Relaxed structures: LuVO4

A uniaxial stress strained LuVO4 along [100]. Positive strain is tensile. The atoms and the rest of the lattice relaxed, so that the only stress is the imposed one.

LuVO4 (I41/a), +0.8% uniaxial strain along [100], relaxed in r2SCAN (VASP):
{"group": "C2/c", "cell": {"a": 7.045, "b": 10.985, "c": 4.965, "beta": 134.53}, "sites": [["Lu", "4e", 0, 0.1251, 0.25], ["O", "8f", 0.149, 0.2937, 0.6431], ["O", "8f", 0.2444, 0.0435, 0.8435], ["V", "4e", 0, 0.376, 0.75]]}

LuVO4 (I41/a), +0.8% uniaxial strain along [100], relaxed in PBEsol (VASP):
{"group": "C2/c", "cell": {"a": 7.015, "b": 10.932, "c": 4.944, "beta": 134.51}, "sites": [["Lu", "4e", 0, 0.1251, 0.25], ["O", "8f", 0.1494, 0.2933, 0.6428], ["O", "8f", 0.2436, 0.043, 0.842], ["V", "4e", 0, 0.3762, 0.75]]}

LuVO4 (I41/a), +1.6% uniaxial strain along [100], relaxed in r2SCAN (VASP):
{"group": "C2/c", "cell": {"a": 7.045, "b": 10.964, "c": 4.948, "beta": 134.06}, "sites": [["Lu", "4e", 0, 0.1251, 0.25], ["O", "8f", 0.1478, 0.2938, 0.6419], ["O", "8f", 0.2448, 0.0434, 0.8431], ["V", "4e", 0, 0.3771, 0.75]]}

LuVO4 (I41/a), +1.6% uniaxial strain along [100], relaxed in PBEsol (VASP):
{"group": "C2/c", "cell": {"a": 7.012, "b": 10.909, "c": 4.926, "beta": 134.03}, "sites": [["Lu", "4e", 0, 0.1252, 0.25], ["O", "8f", 0.1482, 0.2934, 0.6416], ["O", "8f", 0.2439, 0.0429, 0.8414], ["V", "4e", 0, 0.3773, 0.75]]}

LuVO4 (I41/a), +2.4% uniaxial strain along [100], relaxed in r2SCAN (VASP):
{"group": "C2/c", "cell": {"a": 7.046, "b": 10.941, "c": 4.931, "beta": 133.6}, "sites": [["Lu", "4e", 0, 0.1252, 0.25], ["O", "8f", 0.1467, 0.2938, 0.6408], ["O", "8f", 0.2452, 0.0433, 0.8427], ["V", "4e", 0, 0.3781, 0.75]]}

LuVO4 (I41/a), +2.4% uniaxial strain along [100], relaxed in PBEsol (VASP):
{"group": "C2/c", "cell": {"a": 7.01, "b": 10.887, "c": 4.909, "beta": 133.54}, "sites": [["Lu", "4e", 0, 0.1253, 0.25], ["O", "8f", 0.147, 0.2935, 0.6405], ["O", "8f", 0.2442, 0.0428, 0.8408], ["V", "4e", 0, 0.3784, 0.75]]}

LuVO4 (I41/a), +2.4% uniaxial strain along [100], other dimensions held, relaxed in r2SCAN (VASP):
{"group": "C2/c", "cell": {"a": 7.132, "b": 11.006, "c": 4.983, "beta": 134.32}, "sites": [["Lu", "4e", 0, 0.3747, 0.25], ["O", "8f", 0.1464, 0.2059, 0.1522], ["O", "8f", 0.2452, 0.4561, 0.1448], ["V", "4e", 0, 0.1238, 0.75]]}

LuVO4 (I41/a), +2.4% uniaxial strain along [100], other dimensions held, relaxed in PBEsol (VASP):
{"group": "C2/c", "cell": {"a": 7.103, "b": 10.953, "c": 4.963, "beta": 134.32}, "sites": [["Lu", "4e", 0, 0.3748, 0.25], ["O", "8f", 0.1468, 0.2063, 0.1534], ["O", "8f", 0.2443, 0.4566, 0.1444], ["V", "4e", 0, 0.1237, 0.75]]}
